Relaxed structures: Sc8C3Se4O

One point defect at a time was put into Sc8C3Se4O: Sc vacancy (next to 3 C); Sc vacancy (next to 2 C and 1 O); H interstitial. The perfect cell has 32 atoms. Its lattice was held, and the atoms relaxed.

Sc8C3Se4O (R-3m), relaxed in r2SCAN:
{"group": "R-3m", "cell": {"a": 6.981, "c": 18.241}, "sites": [["C", "9d", 0, 0.5, 0.5], ["O", "3b", 0, 0, 0.5], ["Sc", "6c", 0, 0, 0.2337], ["Sc", "18h", 0.0085, 0.5042, 0.7675], ["Se", "3a", 0, 0, 0], ["Se", "9e", 0, 0.5, 0]]}

Sc8C3Se4O (R-3m), relaxed in PBEsol:
{"group": "R-3m", "cell": {"a": 6.9, "c": 18.105}, "sites": [["C", "9d", 0, 0.5, 0.5], ["O", "3b", 0, 0, 0.5], ["Sc", "6c", 0, 0, 0.2337], ["Sc", "18h", 0.0073, 0.5036, 0.7674], ["Se", "3a", 0, 0, 0], ["Se", "9e", 0, 0.5, 0]]}

A neutral Sc vacancy (next to 3 C) in Sc8C3Se4O (R-3m), 32-atom cell, relaxed in r2SCAN:
{"group": "R3m", "cell": {"a": 6.981, "c": 36.482}, "sites": [["C", "9b", 0.0002, 0.5001, 0.7499], ["C", "9b", 0.0195, 0.5097, 0.2517], ["O", "3a", 0, 0, 0.2487], ["O", "3a", 0, 0, 0.7498], ["Sc", "3a", 0, 0, 0.1193], ["Sc", "3a", 0, 0, 0.3837], ["Sc", "3a", 0, 0, 0.6186], ["Sc", "9b", 0.0042, 0.5021, 0.1174], ["Sc", "9b", 0.02, 0.51, 0.6127], ["Sc", "9b", 0.1711, 0.3421, 0.717], ["Sc", "9b", 0.1738, 0.3477, 0.2169], ["Se", "3a", 0, 0, 0.4996], ["Se", "3a", 0, 0, 0.9991], ["Se", "9b", 0.0053, 0.5027, 0.0005], ["Se", "9b", 0.0066, 0.5033, 0.4999]]}

A neutral Sc vacancy (next to 3 C) in Sc8C3Se4O (R-3m), 32-atom cell, relaxed in PBEsol:
{"group": "R3m", "cell": {"a": 6.9, "c": 36.209}, "sites": [["C", "9b", 0.0005, 0.5003, 0.75], ["C", "9b", 0.0186, 0.5093, 0.2515], ["O", "3a", 0, 0, 0.2488], ["O", "3a", 0, 0, 0.7497], ["Sc", "3a", 0, 0, 0.1193], ["Sc", "3a", 0, 0, 0.3838], ["Sc", "3a", 0, 0, 0.6185], ["Sc", "9b", 0.0035, 0.5018, 0.1173], ["Sc", "9b", 0.0181, 0.509, 0.6129], ["Sc", "9b", 0.1704, 0.3408, 0.717], ["Sc", "9b", 0.1731, 0.3463, 0.2167], ["Se", "3a", 0, 0, 0.4996], ["Se", "3a", 0, 0, 0.9992], ["Se", "9b", 0.0059, 0.503, 0.0003], ["Se", "9b", 0.0091, 0.5045, 0.5003]]}

A neutral Sc vacancy (next to 2 C and 1 O) in Sc8C3Se4O (R-3m), 32-atom cell, relaxed in r2SCAN:
31
Lattice="-6.981 0 0 3.4905 -6.0457 0 0 4.0305 12.1607" pbc="T T T"
Se -5.23 -2.984 0.028
Se -3.521 -0.024 0.028
Sc -3.487 -4.089 1.826
Sc 0.004 -4.033 1.804
Sc -1.693 -0.982 1.826
Sc -5.273 -0.986 1.863
C 1.75 -5.041 3.027
O -3.5 -2.01 3.02
C 0.002 -2.015 3.034
C -5.235 1.005 3.034
Sc -1.694 -3.053 4.317
Sc 1.708 -3.073 4.278
Sc -0.014 0.008 4.298
Sc -3.466 0.057 4.278
Se -5.238 -1.006 6.064
Se -1.746 -0.993 6.06
Se -3.446 1.989 6.08
Se -0.013 2.009 6.06
Sc 0.04 -2.076 7.902
Sc -3.532 -1.991 7.877
Sc -5.163 1.003 7.902
C -1.746 -3.022 9.072
C 1.732 -2.875 9.206
C -3.625 -0.063 9.206
O 0.129 -0.074 9.278
Sc -1.807 -0.944 10.187
Sc -0.086 2.037 10.187
Sc -3.447 1.99 10.254
Sc 1.745 -1.008 10.368
Se -1.741 1.005 12.13
Se -6.945 4.01 12.159

A neutral Sc vacancy (next to 2 C and 1 O) in Sc8C3Se4O (R-3m), 32-atom cell, relaxed in PBEsol:
31
Lattice="-6.8996 0 0 3.4498 -5.9753 0 0 3.9835 12.0698" pbc="T T T"
Se -5.17 -2.945 0.019
Se -3.484 -0.025 0.019
Sc -3.447 -4.034 1.812
Sc 0.004 -3.986 1.789
Sc -1.68 -0.973 1.812
Sc -5.206 -0.978 1.853
C -1.725 -4.979 3.014
C 1.729 -4.982 3.003
O -3.456 -1.988 2.999
C 0 -1.992 3.014
Sc 1.692 -3.033 4.246
Sc -3.427 0.051 4.246
Sc -1.68 -3.013 4.284
Sc -0.012 0.007 4.264
Se -5.176 -0.995 6.017
Se -1.725 -0.967 6.027
Se -3.396 1.961 6.046
Se -0.025 1.978 6.027
Sc -3.49 -1.969 7.817
Sc 0.034 -2.042 7.837
Sc -5.115 0.991 7.837
C -1.725 -2.988 9.005
C 1.714 -2.847 9.132
C -3.577 -0.061 9.132
O 0.123 -0.071 9.201
Sc -1.775 -0.936 10.115
Sc -0.077 2.005 10.115
Sc -3.409 1.968 10.178
Sc 1.728 -0.998 10.291
Se -1.721 0.993 12.041
Se -6.859 3.96 12.063

A neutral H interstitial in Sc8C3Se4O (R-3m), 32-atom cell, relaxed in r2SCAN:
33
Lattice="-6.981 0 0 3.4905 -6.0457 0 0 4.0305 12.1607" pbc="T T T"
Se -1.737 -3.018 0.042
Se 1.737 -3.018 0.042
Se -3.491 0.003 0.025
Se 0 -0.016 0.039
Sc -3.491 -4.085 1.841
Sc 0 -4.063 1.862
Sc -5.24 -0.959 1.874
Sc -1.741 -0.959 1.874
O -3.491 -2.024 3.066
C 0 -2.018 3.057
C -5.238 1.008 3.07
C -1.743 1.008 3.07
H 0 -2.009 4.19
Sc -1.79 -3.1 4.267
Sc 1.79 -3.1 4.267
Sc -3.491 0.057 4.29
Sc 0 0.089 4.282
Se 0 -4.018 6.101
Se -1.74 -1.01 6.098
Se 1.74 -1.01 6.098
Se 0 2.014 6.137
Sc -3.491 -2.006 7.938
Sc 0 -2.063 7.964
Sc -5.182 1.031 7.958
Sc -1.799 1.031 7.958
C -3.491 0 9.154
O 0 -0.001 9.154
C -5.235 3.023 9.153
C -1.746 3.023 9.153
Sc 0 2.063 10.344
Sc -1.793 -1.034 10.358
Sc 1.793 -1.034 10.358
Sc -3.49 2.014 10.378

A neutral H interstitial in Sc8C3Se4O (R-3m), 32-atom cell, relaxed in PBEsol:
33
Lattice="-6.8996 0 0 3.4498 -5.9753 0 0 3.9835 12.0698" pbc="T T T"
Se -1.716 -2.983 0.039
Se 1.716 -2.983 0.039
Se -3.45 0.003 0.025
Se 0 -0.018 0.037
Sc -3.45 -4.031 1.824
Sc 0 -4.012 1.845
Sc -5.176 -0.956 1.859
Sc -1.723 -0.956 1.859
O -3.45 -2.001 3.041
C 0 -1.994 3.04
C -5.177 0.997 3.044
C -1.722 0.997 3.044
Sc -1.771 -3.055 4.235
Sc 1.771 -3.055 4.235
H 0 -1.988 4.193
Sc -3.45 0.05 4.256
Sc 0 0.083 4.251
Se 0 -3.97 6.054
Se -1.719 -0.998 6.051
Se 1.719 -0.998 6.051
Se 0 1.991 6.091
Sc -3.45 -1.983 7.877
Sc 0 -2.031 7.903
Sc -5.128 1.016 7.896
Sc -1.772 1.016 7.896
C -3.45 0 9.085
O 0 -0.001 9.085
C -5.174 2.988 9.084
C -1.725 2.988 9.084
Sc -1.766 -1.018 10.28
Sc 1.766 -1.018 10.28
Sc -3.45 1.991 10.3
Sc 0 2.031 10.266
